Computed properties of Sr2HfTiO6 (P4/mbm)

Sr2HfTiO6 was built from Sr2ZrTiO6 (I4/m; itself made from SrTiO3 by substitution) by replacing Zr by Hf, then rearranging the Ti and Hf atoms into a pattern of space group P4/mbm.

How was it computed?
The geometry is from PBEsol (VASP, 520 eV cutoff) under symmetry constraints. Single-point runs followed with the hybrid HSEsol (VASP) and rSCAN (VASP). Values from the machine-learned potential SevenNet-0 follow a separate relaxation.

Computing times, on virtual CPUs of a shared server
Method | k-points | One run
PBEsol (VASP) | 4×4×3 | 2.8 min on 2 CPUs
rSCAN (VASP) | 4×4×3 | 3.7 min on 4 CPUs
HSEsol (VASP) | 2×2×2 | 5.9 min on 8 CPUs
SevenNet-0 | n/a | under 1 s on 1 CPU
One run is the wall time to compute the 20-atom cell from scratch, at fixed geometry with those k-points, plus any analysis of its bands, orbitals and charges, which differs between methods.

What does the calculation predict?
Method | Band gap (eV) | Formation energy (eV/atom) | Volume per atom (Å³)
PBEsol | 1.98 | −3.387 | 12.59
HSEsol | 3.43 | n/a | n/a
SevenNet-0 | n/a | −3.299 | 13.05
rSCAN | 2.36 | n/a | n/a

In PBEsol the gap is nearly direct in this ordered cell; the valence edge is mainly O p; the conduction edge is mainly Ti d.

What is known of its stability?
At 0 K, PBEsol finds it unstable, with imaginary vibration at the zone centre (down to 137i cm⁻¹).

Where are the atoms?
data_Sr2HfTiO6
_symmetry_space_group_name_H-M 'P4/mbm'
_symmetry_Int_Tables_number 127
_cell_length_a 5.602
_cell_length_b 5.602
_cell_length_c 8.026
_cell_angle_alpha 90
_cell_angle_beta 90
_cell_angle_gamma 90
loop_
_atom_site_label
_atom_site_fract_x
_atom_site_fract_y
_atom_site_fract_z
O1 0.263 0.237 0.5
O2 0.1867 0.3133 0
O3 0 0 0.2584
Ti1 0 0 0.5
Hf1 0 0 0
Sr1 0 0.5 0.2639

Hf has 6 O at 2.04 to 2.07 Å; Ti has 6 O at 1.94 to 1.98 Å.